Hf4Zr2TiIrSi8 (Pm)

This crystal was modelled from Hf4Ti3IrSi8 (Pm; itself made from TiSi by substitution) by replacing 66.7% of the Ti by Zr in an ordered pattern.

Structure relaxed by r2SCAN in our DFT code. Relaxed separately: the machine-learned potential PET-OMat-S.

Computing times, on virtual CPUs of a shared Intel Xeon (Granite Rapids) server
Method | k-points | One run
r2SCAN (our DFT code) | 5×9×3 | 2.7 min on 4 CPUs
r2SCAN (VASP) | 5×9×3 | not given
r2SCAN+SOC (our DFT code) | 5×9×3 | 19 min on 4 CPUs
PET-OMat-S | n/a | under 1 s on 1 CPU
One run is the wall time to compute the 16-atom cell from scratch, at fixed geometry with those k-points, plus any analysis of its bands, orbitals and charges, which differs between methods.

The density of states is a broadened average over interpolated bands, and can be 20% or more from the value at the Fermi level itself.

The crystal is monoclinic (Pm). Its primitive cell in fractional coordinates:
a, b, c = 6.707, 3.792, 10.333 Å; α, β, γ = 90°, 91.42°, 90°
Si 0.4626 0 0.5744
Si 0.5513 0.5 0.9367
Si 0.0405 0.5 0.8163
Si 0.9464 0 0.6788
Si 0.4793 0 0.0812
Si 0.5403 0.5 0.431
Si 0.0362 0.5 0.3137
Si 0.9368 0 0.18
Zr 0.3292 0 0.8205
Zr 0.8177 0 0.4324
Ti 0.6729 0.5 0.6885
Hf 0.1723 0.5 0.5597
Hf 0.8286 0 0.9325
Hf 0.3185 0 0.3133
Hf 0.1748 0.5 0.0625
Ir 0.6925 0.5 0.1783

Property | r2SCAN | PET-OMat-S
Formation energy (eV/atom) | −0.750 | −0.728
Volume per atom (Å³) | 16.42 | 16.61
Bulk modulus (GPa) | n/a | 150
Density of states within 0.4 eV of E_F (states/eV per atom) | 0.38 | n/a

It has no band gap in r2SCAN.

At 0 K, PET-OMat-S finds no imaginary vibration in a supercell of 64 atoms. Its r2SCAN energy of mixing from Hf4Ti3IrSi8 and Hf4Zr3IrSi8 in the Pm structure is +8 meV/atom.